Relaxed structures: GeSiO4

In GeSiO4, one Ge atom in 8 was replaced by B, Cr or Bi. All runs used one cell of 48 atoms, in which the atoms and the lattice relaxed.

Cr substituting for Ge in GeSiO4 (P21/c), 1 in 8, spin-polarized, relaxed in PBE:
{"group": "P-1", "cell": {"a": 7.11, "b": 7.112, "c": 8.676, "alpha": 89.98, "beta": 89.99, "gamma": 75.73}, "sites": [["Cr", "1g", 0, 0.5, 0.5], ["Ge", "1f", 0.5, 0, 0.5], ["Ge", "2i", 0.1246, 0.1256, 0.7496], ["Ge", "2i", 0.2501, 0.7502, 0.9999], ["Ge", "2i", 0.3749, 0.3751, 0.2503], ["O", "2i", 0.018, 0.7193, 0.9036], ["O", "2i", 0.042, 0.7241, 0.4018], ["O", "2i", 0.095, 0.8924, 0.6544], ["O", "2i", 0.0964, 0.9163, 0.1512], ["O", "2i", 0.1514, 0.3354, 0.3488], ["O", "2i", 0.1554, 0.3573, 0.8461], ["O", "2i", 0.2086, 0.5287, 0.0987], ["O", "2i", 0.2339, 0.5318, 0.5965], ["O", "2i", 0.2679, 0.971, 0.4043], ["O", "2i", 0.2911, 0.9717, 0.9015], ["O", "2i", 0.3442, 0.1434, 0.1542], ["O", "2i", 0.3465, 0.1665, 0.6517], ["O", "2i", 0.404, 0.5838, 0.8488], ["O", "2i", 0.4047, 0.6075, 0.3459], ["O", "2i", 0.4597, 0.7786, 0.598], ["O", "2i", 0.482, 0.7806, 0.096], ["Si", "1c", 0, 0.5, 0], ["Si", "1d", 0.5, 0, 0], ["Si", "2i", 0.1249, 0.1246, 0.25], ["Si", "2i", 0.2494, 0.75, 0.5003], ["Si", "2i", 0.3748, 0.3754, 0.7498]]}

Bi substituting for Ge in GeSiO4 (P21/c), 1 in 8, spin-polarized, relaxed in PBE:
{"group": "P-1", "cell": {"a": 7.209, "b": 7.212, "c": 8.773, "alpha": 90.42, "beta": 90.44, "gamma": 104.22}, "sites": [["Bi", "1e", 0.5, 0.5, 0], ["Ge", "1a", 0, 0, 0], ["Ge", "2i", 0.1182, 0.3688, 0.2588], ["Ge", "2i", 0.2501, 0.7493, 0.4989], ["Ge", "2i", 0.3735, 0.1191, 0.748], ["O", "2i", 0.0177, 0.7799, 0.4031], ["O", "2i", 0.04, 0.7836, 0.9], ["O", "2i", 0.095, 0.5834, 0.6457], ["O", "2i", 0.0969, 0.6069, 0.1613], ["O", "2i", 0.1503, 0.1371, 0.3549], ["O", "2i", 0.1597, 0.1722, 0.851], ["O", "2i", 0.2076, 0.969, 0.5989], ["O", "2i", 0.2243, 0.9682, 0.0981], ["O", "2i", 0.2401, 0.5419, 0.9], ["O", "2i", 0.2905, 0.5261, 0.4043], ["O", "2i", 0.3298, 0.3166, 0.1672], ["O", "2i", 0.347, 0.3595, 0.6605], ["O", "2i", 0.4028, 0.9168, 0.3544], ["O", "2i", 0.4081, 0.8919, 0.8381], ["O", "2i", 0.447, 0.7497, 0.1032], ["O", "2i", 0.4837, 0.7195, 0.5918], ["Si", "1b", 0, 0, 0.5], ["Si", "1h", 0.5, 0.5, 0.5], ["Si", "2i", 0.1205, 0.3744, 0.7481], ["Si", "2i", 0.2397, 0.7543, 0.0034], ["Si", "2i", 0.3716, 0.1195, 0.2589]]}
